Relaxed structures: Nb2W2Mo

Films of Nb2W2Mo with (110) faces were cut to different thicknesses. Each has the bulk's composition, and bare surfaces. Indices refer to the conventional cell of the ordered crystal (Fmm2). The in-plane lattice was held at the bulk's, and all atoms relaxed.

The (110) surface of Nb2W2Mo (Fmm2), 5.2 Å film, relaxed in r2SCAN:
20
Lattice="22.8512 0 0 0 2.777 0 0 0 16.8985" pbc="T T F"
Nb 6.656 0.748 6.621
Mo 11.513 0.828 6.589
W 15.921 0.819 6.614
Nb 20.785 0.783 6.665
W 2.267 0.721 6.807
Nb 9.153 1.832 7.734
W 13.711 1.819 7.687
Nb 18.268 1.85 7.766
W 4.488 1.732 7.897
Mo 0.068 1.719 7.957
Mo 11.494 0.11 8.941
W 15.914 0.097 9.002
Nb 6.843 2.756 9.133
W 2.285 0.01 9.211
Nb 20.578 2.774 9.164
W 13.692 1.107 10.092
Nb 9.359 1.046 10.233
Mo 0.088 1.001 10.31
W 4.496 1.009 10.284
Nb 18.082 1.081 10.277

The (110) surface of Nb2W2Mo (Fmm2), 5.2 Å film, relaxed in PBEsol:
20
Lattice="22.6709 0 0 0 2.7601 0 0 0 16.8985" pbc="T T F"
Nb 6.624 0.763 6.632
Mo 11.413 0.809 6.594
W 15.808 0.796 6.623
Nb 20.604 0.794 6.684
W 2.242 0.724 6.819
Nb 9.082 1.819 7.727
W 13.601 1.795 7.678
Nb 18.128 1.835 7.769
W 4.46 1.741 7.891
Mo 0.057 1.726 7.959
Mo 11.393 0.092 8.939
W 15.796 0.076 9.007
Nb 6.792 2.743 9.129
W 2.265 0.023 9.221
Nb 20.417 2.758 9.171
W 13.578 1.093 10.079
Nb 9.269 1.024 10.214
Mo 0.078 1.009 10.304
W 4.473 1.021 10.276
Nb 17.959 1.054 10.266

The (110) surface of Nb2W2Mo (Fmm2), 6.5 Å film, relaxed in r2SCAN:
25
Lattice="22.8512 0 0 0 2.777 0 0 0 18.198" pbc="T T F"
Nb 6.714 0.798 6.581
Nb 20.736 0.844 6.586
W 2.279 0.903 6.673
Mo 11.547 0.877 6.668
W 15.864 0.878 6.671
Nb 9.217 1.858 7.729
Nb 18.212 1.873 7.708
Mo 0.086 1.806 7.809
W 4.484 1.819 7.809
W 13.696 1.8 7.831
W 2.283 2.763 9.099
Nb 6.819 2.763 9.099
Mo 11.459 2.763 9.099
W 15.953 2.763 9.099
Nb 20.604 2.763 9.099
Mo 0.086 0.943 10.388
W 4.484 0.93 10.389
W 13.696 0.949 10.367
Nb 9.217 0.892 10.469
Nb 18.212 0.877 10.49
W 2.279 1.846 11.525
Mo 11.547 1.873 11.53
W 15.864 1.872 11.527
Nb 20.736 1.906 11.612
Nb 6.714 1.952 11.617

The (110) surface of Nb2W2Mo (Fmm2), 6.5 Å film, relaxed in PBEsol:
25
Lattice="22.6709 0 0 0 2.7601 0 0 0 18.198" pbc="T T F"
Nb 6.67 0.801 6.602
Nb 20.567 0.841 6.604
W 2.255 0.892 6.682
Mo 11.448 0.872 6.687
W 15.751 0.871 6.681
Nb 9.135 1.843 7.744
Nb 18.081 1.856 7.723
Mo 0.074 1.795 7.812
W 4.455 1.809 7.813
W 13.589 1.792 7.831
W 2.258 2.746 9.099
Nb 6.767 2.746 9.099
Mo 11.364 2.746 9.099
W 15.835 2.746 9.099
Nb 20.443 2.746 9.099
Mo 0.074 0.938 10.386
W 4.455 0.924 10.385
W 13.589 0.941 10.367
Nb 9.135 0.89 10.454
Nb 18.081 0.877 10.475
W 2.255 1.84 11.516
Mo 11.448 1.861 11.511
W 15.751 1.862 11.517
Nb 6.67 1.932 11.596
Nb 20.567 1.892 11.594

The (110) surface of Nb2W2Mo (Fmm2), 7.8 Å film, relaxed in r2SCAN:
30
Lattice="22.8512 0 0 0 2.777 0 0 0 19.4974" pbc="T T F"
Nb 6.655 0.739 6.529
Nb 20.789 0.788 6.541
W 2.276 0.83 6.708
Mo 11.516 0.89 6.701
W 15.901 0.884 6.692
Nb 9.159 1.844 7.717
Nb 18.262 1.854 7.705
Mo 0.082 1.775 7.798
W 4.479 1.792 7.797
W 13.708 1.862 7.788
W 15.938 0.049 9.086
Mo 11.483 0.068 9.063
W 2.282 2.738 9.125
Nb 6.796 2.732 9.072
Nb 20.633 2.734 9.075
Mo 0.058 0.825 10.434
W 4.512 0.845 10.411
Nb 9.208 0.936 10.423
W 13.707 0.933 10.373
Nb 18.221 0.938 10.425
W 2.282 1.809 11.71
Mo 11.508 1.896 11.7
W 15.905 1.878 11.701
Nb 6.837 1.817 11.792
Nb 20.584 1.827 11.78
Mo 0.09 0.004 12.797
W 4.475 0.01 12.806
W 13.702 0.064 12.79
Nb 9.363 0.106 12.956
Nb 18.081 0.154 12.969

The (110) surface of Nb2W2Mo (Fmm2), 7.8 Å film, relaxed in PBEsol:
30
Lattice="22.6709 0 0 0 2.7601 0 0 0 19.4974" pbc="T T F"
Nb 6.618 0.747 6.562
Nb 20.614 0.793 6.581
W 2.251 0.835 6.734
Mo 11.419 0.879 6.705
W 15.786 0.871 6.695
Nb 9.083 1.829 7.724
Nb 18.127 1.839 7.719
Mo 0.071 1.773 7.826
W 4.45 1.793 7.817
W 13.598 1.842 7.779
W 15.819 0.037 9.082
Mo 11.386 0.056 9.056
W 2.259 2.728 9.144
Nb 6.749 2.719 9.086
Nb 20.466 2.721 9.097
Mo 0.05 0.833 10.441
W 4.484 0.852 10.415
Nb 9.131 0.928 10.4
W 13.595 0.92 10.354
Nb 18.084 0.93 10.411
W 2.263 1.806 11.719
Mo 11.407 1.876 11.671
W 15.785 1.856 11.681
Nb 6.792 1.81 11.778
Nb 20.419 1.819 11.773
Mo 0.083 0.009 12.793
W 4.45 0.017 12.803
W 13.586 0.054 12.763
Nb 9.278 0.095 12.917
Nb 17.953 0.141 12.935

The (110) surface of Nb2W2Mo (Fmm2), 9.1 Å film, relaxed in r2SCAN:
35
Lattice="22.8512 0 0 0 2.777 0 0 0 20.7969" pbc="T T F"
Nb 6.658 0.821 6.517
Nb 20.792 0.876 6.527
Mo 11.538 0.843 6.711
W 15.868 0.85 6.704
W 2.284 0.86 6.717
Nb 9.177 1.832 7.694
Nb 18.241 1.847 7.68
Mo 0.073 1.815 7.803
W 4.491 1.82 7.802
W 13.702 1.832 7.832
W 2.282 0.016 9.107
Mo 11.473 0.026 9.07
W 15.945 0.018 9.088
Nb 6.818 2.746 9.054
Nb 20.61 2.754 9.054
Mo 0.072 0.907 10.398
W 4.501 0.907 10.398
Nb 9.223 0.907 10.398
W 13.699 0.907 10.398
Nb 18.219 0.907 10.398
W 2.282 1.799 11.69
Nb 6.818 1.846 11.743
Mo 11.473 1.789 11.727
W 15.945 1.797 11.709
Nb 20.61 1.838 11.743
Mo 0.073 0 12.994
W 4.491 2.771 12.995
W 13.702 2.76 12.965
Nb 18.241 2.744 13.117
Nb 9.177 2.76 13.103
W 2.284 0.955 14.08
Mo 11.538 0.972 14.086
W 15.868 0.965 14.093
Nb 20.792 0.939 14.27
Nb 6.658 0.994 14.28

The (110) surface of Nb2W2Mo (Fmm2), 9.1 Å film, relaxed in PBEsol:
35
Lattice="22.6709 0 0 0 2.7601 0 0 0 20.7969" pbc="T T F"
Nb 6.625 0.824 6.55
Nb 20.61 0.874 6.557
Mo 11.439 0.84 6.736
W 15.757 0.848 6.721
W 2.259 0.859 6.731
Nb 9.097 1.821 7.715
Nb 18.112 1.836 7.7
Mo 0.061 1.81 7.815
W 4.461 1.816 7.811
W 13.595 1.824 7.84
W 2.259 0.013 9.116
Mo 11.375 0.023 9.084
W 15.828 0.016 9.099
Nb 6.766 2.728 9.068
Nb 20.448 2.736 9.068
Mo 0.062 0.902 10.398
W 4.471 0.902 10.398
Nb 9.143 0.902 10.398
W 13.59 0.902 10.398
Nb 18.086 0.902 10.398
W 2.259 1.79 11.681
Nb 6.766 1.836 11.729
Mo 11.375 1.78 11.713
W 15.828 1.788 11.698
Nb 20.448 1.828 11.729
W 4.461 2.748 12.985
W 13.595 2.74 12.957
Mo 0.061 2.754 12.982
Nb 9.097 2.743 13.082
Nb 18.112 2.728 13.097
W 2.259 0.945 14.066
Mo 11.439 0.964 14.061
W 15.757 0.956 14.076
Nb 20.61 0.93 14.24
Nb 6.625 0.98 14.247
